Relaxed structures: Ba2Zn4In3Sn

In Ba2Zn4In3Sn, one Zn atom in 16 (site 2 of 3) was replaced by Li, Al or Au. All runs used one cell of 40 atoms, in which the atoms and the lattice relaxed.

Ba2Zn4In3Sn (P-4m2), relaxed in r2SCAN:
{"group": "P-4m2", "cell": {"a": 4.713, "c": 11.485}, "sites": [["Ba", "2g", 0, 0.5, 0.246], ["In", "1c", 0.5, 0.5, 0.5], ["In", "2g", 0, 0.5, 0.8742], ["Sn", "1d", 0, 0, 0.5], ["Zn", "1a", 0, 0, 0], ["Zn", "1b", 0.5, 0.5, 0], ["Zn", "2g", 0, 0.5, 0.6368]]}

Ba2Zn4In3Sn (P-4m2), relaxed in PBEsol:
{"group": "P-4m2", "cell": {"a": 4.669, "c": 11.311}, "sites": [["Ba", "2g", 0, 0.5, 0.2457], ["In", "1c", 0.5, 0.5, 0.5], ["In", "2g", 0, 0.5, 0.8737], ["Sn", "1d", 0, 0, 0.5], ["Zn", "1a", 0, 0, 0], ["Zn", "1b", 0.5, 0.5, 0], ["Zn", "2g", 0, 0.5, 0.6368]]}

Ba2Zn4In3Sn (P-4m2), relaxed in r2SCAN+SOC:
{"group": "P-4m2", "cell": {"a": 4.711, "c": 11.481}, "sites": [["Ba", "2g", 0, 0.5, 0.246], ["In", "1c", 0.5, 0.5, 0.5], ["In", "2g", 0, 0.5, 0.8742], ["Sn", "1d", 0, 0, 0.5], ["Zn", "1a", 0, 0, 0], ["Zn", "1b", 0.5, 0.5, 0], ["Zn", "2g", 0, 0.5, 0.6369]]}

Ba2Zn4In3Sn (P-4m2), relaxed in HSE06:
{"group": "P-4m2", "cell": {"a": 4.735, "c": 11.594}, "sites": [["Ba", "2g", 0, 0.5, 0.2469], ["In", "1c", 0.5, 0.5, 0.5], ["In", "2g", 0, 0.5, 0.8731], ["Sn", "1d", 0, 0, 0.5], ["Zn", "1a", 0, 0, 0], ["Zn", "1b", 0.5, 0.5, 0], ["Zn", "2g", 0, 0.5, 0.6371]]}

Ba2Zn4In3Sn (P-4m2), relaxed in HSE12:
{"group": "P-4m2", "cell": {"a": 4.712, "c": 11.647}, "sites": [["Ba", "2g", 0, 0.5, 0.2472], ["In", "1c", 0.5, 0.5, 0.5], ["In", "2g", 0, 0.5, 0.8729], ["Sn", "1d", 0, 0, 0.5], ["Zn", "1a", 0, 0, 0], ["Zn", "1b", 0.5, 0.5, 0], ["Zn", "2g", 0, 0.5, 0.6382]]}

Li substituting for Zn (site 2 of 3) in Ba2Zn4In3Sn (P-4m2), 1 in 16, relaxed in r2SCAN:
{"group": "I-4m2", "cell": {"a": 9.468, "c": 22.895}, "sites": [["Ba", "8i", 0, 0.2482, 0.3775], ["Ba", "8i", 0, 0.2523, 0.8764], ["In", "2c", 0, 0.5, 0.25], ["In", "2d", 0, 0.5, 0.75], ["In", "4e", 0, 0, 0.2502], ["In", "8i", 0, 0.2509, 0.5605], ["In", "8i", 0, 0.2559, 0.0639], ["Li", "2a", 0, 0, 0], ["Sn", "8h", 0.2496, 0.2504, 0.75], ["Zn", "2b", 0, 0, 0.5], ["Zn", "4f", 0, 0.5, 0.0011], ["Zn", "8g", 0.2429, 0.2429, 0], ["Zn", "8i", 0, 0.2493, 0.1822], ["Zn", "8i", 0, 0.2501, 0.6808]]}

Li substituting for Zn (site 2 of 3) in Ba2Zn4In3Sn (P-4m2), 1 in 16, relaxed in PBEsol:
{"group": "I-4m2", "cell": {"a": 9.37, "c": 22.564}, "sites": [["Ba", "8i", 0, 0.2485, 0.3776], ["Ba", "8i", 0, 0.2522, 0.8765], ["In", "2c", 0, 0.5, 0.25], ["In", "2d", 0, 0.5, 0.75], ["In", "4e", 0, 0, 0.2504], ["In", "8i", 0, 0.2505, 0.561], ["In", "8i", 0, 0.2545, 0.0638], ["Li", "2a", 0, 0, 0], ["Sn", "8h", 0.2496, 0.2504, 0.75], ["Zn", "2b", 0, 0, 0.5], ["Zn", "4f", 0, 0.5, 0.0009], ["Zn", "8g", 0.244, 0.244, 0], ["Zn", "8i", 0, 0.2492, 0.182], ["Zn", "8i", 0, 0.2502, 0.6807]]}

Li substituting for Zn (site 2 of 3) in Ba2Zn4In3Sn (P-4m2), 1 in 16, relaxed in r2SCAN+SOC:
{"group": "I-4m2", "cell": {"a": 9.466, "c": 22.88}, "sites": [["Ba", "8i", 0, 0.2482, 0.3775], ["Ba", "8i", 0, 0.2522, 0.8764], ["In", "2c", 0, 0.5, 0.25], ["In", "2d", 0, 0.5, 0.75], ["In", "4e", 0, 0, 0.2502], ["In", "8i", 0, 0.2509, 0.5605], ["In", "8i", 0, 0.2559, 0.0638], ["Li", "2a", 0, 0, 0], ["Sn", "8h", 0.2496, 0.2504, 0.75], ["Zn", "2b", 0, 0, 0.5], ["Zn", "4f", 0, 0.5, 0.001], ["Zn", "8g", 0.2429, 0.2429, 0], ["Zn", "8i", 0, 0.2493, 0.1822], ["Zn", "8i", 0, 0.25, 0.6808]]}

Li substituting for Zn (site 2 of 3) in Ba2Zn4In3Sn (P-4m2), 1 in 16, relaxed in HSE06:
{"group": "I-4m2", "cell": {"a": 9.509, "c": 23.115}, "sites": [["Ba", "8i", 0, 0.2486, 0.3771], ["Ba", "8i", 0, 0.2522, 0.876], ["In", "2c", 0, 0.5, 0.25], ["In", "2d", 0, 0.5, 0.75], ["In", "4e", 0, 0, 0.2502], ["In", "8i", 0, 0.2508, 0.5612], ["In", "8i", 0, 0.2548, 0.0639], ["Li", "2a", 0, 0, 0], ["Sn", "8h", 0.2497, 0.2503, 0.75], ["Zn", "2b", 0, 0, 0.5], ["Zn", "4f", 0, 0.5, 0.0009], ["Zn", "8g", 0.2437, 0.2437, 0], ["Zn", "8i", 0, 0.249, 0.1818], ["Zn", "8i", 0, 0.25, 0.6806]]}

Li substituting for Zn (site 2 of 3) in Ba2Zn4In3Sn (P-4m2), 1 in 16, relaxed in HSE12:
{"group": "I-4m2", "cell": {"a": 9.467, "c": 23.207}, "sites": [["Ba", "8i", 0, 0.2486, 0.3769], ["Ba", "8i", 0, 0.2523, 0.8758], ["In", "2c", 0, 0.5, 0.25], ["In", "2d", 0, 0.5, 0.75], ["In", "4e", 0, 0, 0.2501], ["In", "8i", 0, 0.2512, 0.5614], ["In", "8i", 0, 0.2556, 0.064], ["Li", "2a", 0, 0, 0], ["Sn", "8h", 0.2497, 0.2503, 0.75], ["Zn", "2b", 0, 0, 0.5], ["Zn", "4f", 0, 0.5, 0.0008], ["Zn", "8g", 0.2438, 0.2438, 0], ["Zn", "8i", 0, 0.2488, 0.1814], ["Zn", "8i", 0, 0.2497, 0.6803]]}

Al substituting for Zn (site 2 of 3) in Ba2Zn4In3Sn (P-4m2), 1 in 16, relaxed in r2SCAN:
{"group": "I-4m2", "cell": {"a": 9.414, "c": 23.066}, "sites": [["Al", "2a", 0, 0, 0], ["Ba", "8i", 0, 0.2496, 0.3769], ["Ba", "8i", 0, 0.2503, 0.8764], ["In", "2c", 0, 0.5, 0.25], ["In", "2d", 0, 0.5, 0.75], ["In", "4e", 0, 0, 0.2503], ["In", "8i", 0, 0.2502, 0.563], ["In", "8i", 0, 0.2529, 0.0644], ["Sn", "8h", 0.2498, 0.2502, 0.25], ["Zn", "2b", 0, 0, 0.5], ["Zn", "4f", 0, 0.5, 0.5005], ["Zn", "8g", 0.2493, 0.2493, 0], ["Zn", "8i", 0, 0.2499, 0.1819], ["Zn", "8i", 0, 0.2505, 0.6814]]}

Al substituting for Zn (site 2 of 3) in Ba2Zn4In3Sn (P-4m2), 1 in 16, relaxed in PBEsol:
{"group": "I-4m2", "cell": {"a": 9.327, "c": 22.709}, "sites": [["Al", "2a", 0, 0, 0], ["Ba", "8i", 0, 0.2495, 0.377], ["Ba", "8i", 0, 0.2502, 0.8766], ["In", "2c", 0, 0.5, 0.25], ["In", "2d", 0, 0.5, 0.75], ["In", "4e", 0, 0, 0.2504], ["In", "8i", 0, 0.2501, 0.5631], ["In", "8i", 0, 0.2535, 0.0647], ["Sn", "8h", 0.25, 0.25, 0.75], ["Zn", "2b", 0, 0, 0.5], ["Zn", "4f", 0, 0.5, 0.5005], ["Zn", "8g", 0.2491, 0.2491, 0], ["Zn", "8i", 0, 0.2499, 0.1821], ["Zn", "8i", 0, 0.2507, 0.6814]]}

Al substituting for Zn (site 2 of 3) in Ba2Zn4In3Sn (P-4m2), 1 in 16, relaxed in r2SCAN+SOC:
{"group": "I-4m2", "cell": {"a": 9.41, "c": 23.06}, "sites": [["Al", "2a", 0, 0, 0], ["Ba", "8i", 0, 0.2496, 0.3769], ["Ba", "8i", 0, 0.2503, 0.8764], ["In", "2c", 0, 0.5, 0.25], ["In", "2d", 0, 0.5, 0.75], ["In", "4e", 0, 0, 0.2503], ["In", "8i", 0, 0.2502, 0.563], ["In", "8i", 0, 0.2528, 0.0643], ["Sn", "8h", 0.2498, 0.2502, 0.25], ["Zn", "2b", 0, 0, 0.5], ["Zn", "4f", 0, 0.5, 0.5004], ["Zn", "8g", 0.2494, 0.2494, 0], ["Zn", "8i", 0, 0.2499, 0.1819], ["Zn", "8i", 0, 0.2504, 0.6814]]}

Al substituting for Zn (site 2 of 3) in Ba2Zn4In3Sn (P-4m2), 1 in 16, relaxed in HSE06:
{"group": "I-4m2", "cell": {"a": 9.45, "c": 23.289}, "sites": [["Al", "2a", 0, 0, 0], ["Ba", "8i", 0, 0.2498, 0.8762], ["Ba", "8i", 0, 0.25, 0.3764], ["In", "2c", 0, 0.5, 0.25], ["In", "2d", 0, 0.5, 0.75], ["In", "4e", 0, 0, 0.2502], ["In", "8i", 0, 0.2502, 0.5639], ["In", "8i", 0, 0.252, 0.0646], ["Sn", "8h", 0.2497, 0.2503, 0.25], ["Zn", "2b", 0, 0, 0.5], ["Zn", "4f", 0, 0.5, 0.5005], ["Zn", "8g", 0.2498, 0.2498, 0.5], ["Zn", "8i", 0, 0.2498, 0.1815], ["Zn", "8i", 0, 0.2506, 0.6813]]}

Al substituting for Zn (site 2 of 3) in Ba2Zn4In3Sn (P-4m2), 1 in 16, relaxed in HSE12:
{"group": "I-4m2", "cell": {"a": 9.375, "c": 23.515}, "sites": [["Al", "2a", 0, 0, 0], ["Ba", "8i", 0, 0.2497, 0.3761], ["Ba", "8i", 0, 0.2498, 0.8758], ["In", "2c", 0, 0.5, 0.25], ["In", "2d", 0, 0.5, 0.75], ["In", "4e", 0, 0, 0.2502], ["In", "8i", 0, 0.2505, 0.5643], ["In", "8i", 0, 0.2522, 0.0649], ["Sn", "8h", 0.2497, 0.2503, 0.25], ["Zn", "2b", 0, 0, 0.5], ["Zn", "4f", 0, 0.5, 0.5006], ["Zn", "8g", 0.2496, 0.2496, 0.5], ["Zn", "8i", 0, 0.2496, 0.1806], ["Zn", "8i", 0, 0.2503, 0.6804]]}

Au substituting for Zn (site 2 of 3) in Ba2Zn4In3Sn (P-4m2), 1 in 16, relaxed in r2SCAN:
{"group": "I-4m2", "cell": {"a": 9.466, "c": 22.855}, "sites": [["Au", "2a", 0, 0, 0], ["Ba", "8i", 0, 0.2492, 0.8777], ["Ba", "8i", 0, 0.2493, 0.3772], ["In", "2c", 0, 0.5, 0.25], ["In", "2d", 0, 0.5, 0.75], ["In", "4e", 0, 0, 0.2497], ["In", "8i", 0, 0.2498, 0.5629], ["In", "8i", 0, 0.2533, 0.0618], ["Sn", "8h", 0.2499, 0.2501, 0.25], ["Zn", "2b", 0, 0, 0.5], ["Zn", "4f", 0, 0.5, 0.5012], ["Zn", "8g", 0.2487, 0.2487, 0.5], ["Zn", "8i", 0, 0.2492, 0.1816], ["Zn", "8i", 0, 0.2502, 0.682]]}

Au substituting for Zn (site 2 of 3) in Ba2Zn4In3Sn (P-4m2), 1 in 16, relaxed in PBEsol:
{"group": "I-4m2", "cell": {"a": 9.369, "c": 22.536}, "sites": [["Au", "2a", 0, 0, 0], ["Ba", "8i", 0, 0.2492, 0.3774], ["Ba", "8i", 0, 0.2492, 0.8777], ["In", "2c", 0, 0.5, 0.25], ["In", "2d", 0, 0.5, 0.75], ["In", "4e", 0, 0, 0.2498], ["In", "8i", 0, 0.2498, 0.563], ["In", "8i", 0, 0.2533, 0.0625], ["Sn", "8h", 0.2499, 0.2501, 0.25], ["Zn", "2b", 0, 0, 0.5], ["Zn", "4f", 0, 0.5, 0.5011], ["Zn", "8g", 0.2496, 0.2496, 0.5], ["Zn", "8i", 0, 0.2495, 0.1817], ["Zn", "8i", 0, 0.2503, 0.6818]]}

Au substituting for Zn (site 2 of 3) in Ba2Zn4In3Sn (P-4m2), 1 in 16, relaxed in r2SCAN+SOC:
{"group": "I-4m2", "cell": {"a": 9.461, "c": 22.847}, "sites": [["Au", "2a", 0, 0, 0], ["Ba", "8i", 0, 0.2492, 0.8777], ["Ba", "8i", 0, 0.2494, 0.3772], ["In", "2c", 0, 0.5, 0.25], ["In", "2d", 0, 0.5, 0.75], ["In", "4e", 0, 0, 0.2497], ["In", "8i", 0, 0.2498, 0.563], ["In", "8i", 0, 0.2526, 0.0617], ["Sn", "8h", 0.2498, 0.2502, 0.25], ["Zn", "2b", 0, 0, 0.5], ["Zn", "4f", 0, 0.5, 0.5012], ["Zn", "8g", 0.2485, 0.2485, 0.5], ["Zn", "8i", 0, 0.2493, 0.1815], ["Zn", "8i", 0, 0.2502, 0.682]]}

Au substituting for Zn (site 2 of 3) in Ba2Zn4In3Sn (P-4m2), 1 in 16, relaxed in HSE06:
{"group": "I-4m2", "cell": {"a": 9.509, "c": 23.073}, "sites": [["Au", "2a", 0, 0, 0], ["Ba", "8i", 0, 0.2495, 0.3769], ["Ba", "8i", 0, 0.2495, 0.8773], ["In", "2c", 0, 0.5, 0.25], ["In", "2d", 0, 0.5, 0.75], ["In", "4e", 0, 0, 0.2498], ["In", "8i", 0, 0.2498, 0.5635], ["In", "8i", 0, 0.2518, 0.0619], ["Sn", "8h", 0.2497, 0.2503, 0.25], ["Zn", "2b", 0, 0, 0.5], ["Zn", "4f", 0, 0.5, 0.5012], ["Zn", "8g", 0.2483, 0.2483, 0.5], ["Zn", "8i", 0, 0.2492, 0.1812], ["Zn", "8i", 0, 0.2502, 0.6818]]}

Au substituting for Zn (site 2 of 3) in Ba2Zn4In3Sn (P-4m2), 1 in 16, relaxed in HSE12:
{"group": "I-4m2", "cell": {"a": 9.475, "c": 23.14}, "sites": [["Au", "2a", 0, 0, 0], ["Ba", "8i", 0, 0.2495, 0.3767], ["Ba", "8i", 0, 0.2496, 0.8772], ["In", "2c", 0, 0.5, 0.25], ["In", "2d", 0, 0.5, 0.75], ["In", "4e", 0, 0, 0.2498], ["In", "8i", 0, 0.25, 0.5635], ["In", "8i", 0, 0.252, 0.0618], ["Sn", "8h", 0.2498, 0.2502, 0.25], ["Zn", "2b", 0, 0, 0.5], ["Zn", "4f", 0, 0.5, 0.5012], ["Zn", "8g", 0.2481, 0.2481, 0.5], ["Zn", "8i", 0, 0.249, 0.1809], ["Zn", "8i", 0, 0.25, 0.6814]]}
